Relaxed structures: TiNb3Ru8Al4

Biaxial strain was applied to TiNb3Ru8Al4 in the (0001) plane. Positive strain is tensile. Indices refer to the conventional cell of the ordered crystal (R-3m). On the cubic axes of the simpler crystal in which Ti and Nb aren't told apart, (0001) is of the type {111}. The atoms and the rest of the lattice relaxed, so that the only stress is the imposed one.

TiNb3Ru8Al4 (R-3m), relaxed in MS2 (VASP):
{"group": "R-3m", "cell": {"a": 4.331, "c": 42.404}, "sites": [["Al", "6c", 0, 0, 0.1261], ["Al", "6c", 0, 0, 0.3754], ["Nb", "3a", 0, 0, 0], ["Nb", "6c", 0, 0, 0.249], ["Ru", "6c", 0, 0, 0.0627], ["Ru", "6c", 0, 0, 0.1873], ["Ru", "6c", 0, 0, 0.3124], ["Ru", "6c", 0, 0, 0.4379], ["Ti", "3b", 0, 0, 0.5]]}

TiNb3Ru8Al4 (R-3m), relaxed in PBE (CP2K):
{"group": "R-3m", "cell": {"a": 4.369, "c": 42.769}, "sites": [["Al", "6c", 0, 0, 0.1261], ["Al", "6c", 0, 0, 0.3754], ["Nb", "3a", 0, 0, 0], ["Nb", "6c", 0, 0, 0.2489], ["Ru", "6c", 0, 0, 0.0627], ["Ru", "6c", 0, 0, 0.1874], ["Ru", "6c", 0, 0, 0.3125], ["Ru", "6c", 0, 0, 0.4378], ["Ti", "3b", 0, 0, 0.5]]}

TiNb3Ru8Al4 (R-3m), -1.2% biaxial strain in the (0001) plane, relaxed in PBEsol (VASP):
{"group": "R-3m", "cell": {"a": 4.263, "c": 42.683}, "sites": [["Al", "6c", 0, 0, 0.1262], ["Al", "6c", 0, 0, 0.3754], ["Nb", "3a", 0, 0, 0], ["Nb", "6c", 0, 0, 0.2489], ["Ru", "6c", 0, 0, 0.0626], ["Ru", "6c", 0, 0, 0.1874], ["Ru", "6c", 0, 0, 0.3124], ["Ru", "6c", 0, 0, 0.4378], ["Ti", "3b", 0, 0, 0.5]]}

TiNb3Ru8Al4 (R-3m), -1.2% biaxial strain in the (0001) plane, relaxed in MS2 (VASP):
{"group": "R-3m", "cell": {"a": 4.279, "c": 42.826}, "sites": [["Al", "6c", 0, 0, 0.1263], ["Al", "6c", 0, 0, 0.3754], ["Nb", "3a", 0, 0, 0], ["Nb", "6c", 0, 0, 0.2489], ["Ru", "6c", 0, 0, 0.0626], ["Ru", "6c", 0, 0, 0.1873], ["Ru", "6c", 0, 0, 0.3124], ["Ru", "6c", 0, 0, 0.438], ["Ti", "3b", 0, 0, 0.5]]}

TiNb3Ru8Al4 (R-3m), +1.2% biaxial strain in the (0001) plane, relaxed in PBEsol (VASP):
{"group": "R-3m", "cell": {"a": 4.366, "c": 41.827}, "sites": [["Al", "6c", 0, 0, 0.1259], ["Al", "6c", 0, 0, 0.3753], ["Nb", "3a", 0, 0, 0], ["Nb", "6c", 0, 0, 0.249], ["Ru", "6c", 0, 0, 0.0627], ["Ru", "6c", 0, 0, 0.1874], ["Ru", "6c", 0, 0, 0.3125], ["Ru", "6c", 0, 0, 0.4377], ["Ti", "3b", 0, 0, 0.5]]}

TiNb3Ru8Al4 (R-3m), +1.2% biaxial strain in the (0001) plane, relaxed in MS2 (VASP):
{"group": "R-3m", "cell": {"a": 4.383, "c": 42.022}, "sites": [["Al", "6c", 0, 0, 0.126], ["Al", "6c", 0, 0, 0.3754], ["Nb", "3a", 0, 0, 0], ["Nb", "6c", 0, 0, 0.249], ["Ru", "6c", 0, 0, 0.0628], ["Ru", "6c", 0, 0, 0.1873], ["Ru", "6c", 0, 0, 0.3125], ["Ru", "6c", 0, 0, 0.4379], ["Ti", "3b", 0, 0, 0.5]]}

TiNb3Ru8Al4 (R-3m), +2.4% biaxial strain in the (0001) plane, relaxed in PBEsol (VASP):
{"group": "R-3m", "cell": {"a": 4.418, "c": 41.461}, "sites": [["Al", "6c", 0, 0, 0.1258], ["Al", "6c", 0, 0, 0.3753], ["Nb", "3a", 0, 0, 0], ["Nb", "6c", 0, 0, 0.249], ["Ru", "6c", 0, 0, 0.0627], ["Ru", "6c", 0, 0, 0.1874], ["Ru", "6c", 0, 0, 0.3126], ["Ru", "6c", 0, 0, 0.4377], ["Ti", "3b", 0, 0, 0.5]]}

TiNb3Ru8Al4 (R-3m), +2.4% biaxial strain in the (0001) plane, relaxed in MS2 (VASP):
{"group": "R-3m", "cell": {"a": 4.435, "c": 41.677}, "sites": [["Al", "6c", 0, 0, 0.1259], ["Al", "6c", 0, 0, 0.3754], ["Nb", "3a", 0, 0, 0], ["Nb", "6c", 0, 0, 0.249], ["Ru", "6c", 0, 0, 0.0628], ["Ru", "6c", 0, 0, 0.1872], ["Ru", "6c", 0, 0, 0.3126], ["Ru", "6c", 0, 0, 0.4378], ["Ti", "3b", 0, 0, 0.5]]}

TiNb3Ru8Al4 (R-3m), +2.4% biaxial strain in the (0001) plane, relaxed in PBE (CP2K):
{"group": "R-3m", "cell": {"a": 4.474, "c": 41.993}, "sites": [["Al", "6c", 0, 0, 0.1258], ["Al", "6c", 0, 0, 0.3753], ["Nb", "3a", 0, 0, 0], ["Nb", "6c", 0, 0, 0.249], ["Ru", "6c", 0, 0, 0.0627], ["Ru", "6c", 0, 0, 0.1874], ["Ru", "6c", 0, 0, 0.3126], ["Ru", "6c", 0, 0, 0.4377], ["Ti", "3b", 0, 0, 0.5]]}

TiNb3Ru8Al4 (R-3m), +2.4% biaxial strain in the (0001) plane, other dimensions held, relaxed in PBEsol (VASP):
{"group": "R-3m", "cell": {"a": 4.418, "c": 42.233}, "sites": [["Al", "6c", 0, 0, 0.1259], ["Al", "6c", 0, 0, 0.3753], ["Nb", "3a", 0, 0, 0], ["Nb", "6c", 0, 0, 0.249], ["Ru", "6c", 0, 0, 0.0626], ["Ru", "6c", 0, 0, 0.1875], ["Ru", "6c", 0, 0, 0.3125], ["Ru", "6c", 0, 0, 0.4376], ["Ti", "3b", 0, 0, 0.5]]}

TiNb3Ru8Al4 (R-3m), +2.4% biaxial strain in the (0001) plane, other dimensions held, relaxed in MS2 (VASP):
{"group": "R-3m", "cell": {"a": 4.435, "c": 42.404}, "sites": [["Al", "6c", 0, 0, 0.126], ["Al", "6c", 0, 0, 0.3753], ["Nb", "3a", 0, 0, 0], ["Nb", "6c", 0, 0, 0.249], ["Ru", "6c", 0, 0, 0.0627], ["Ru", "6c", 0, 0, 0.1874], ["Ru", "6c", 0, 0, 0.3126], ["Ru", "6c", 0, 0, 0.4378], ["Ti", "3b", 0, 0, 0.5]]}
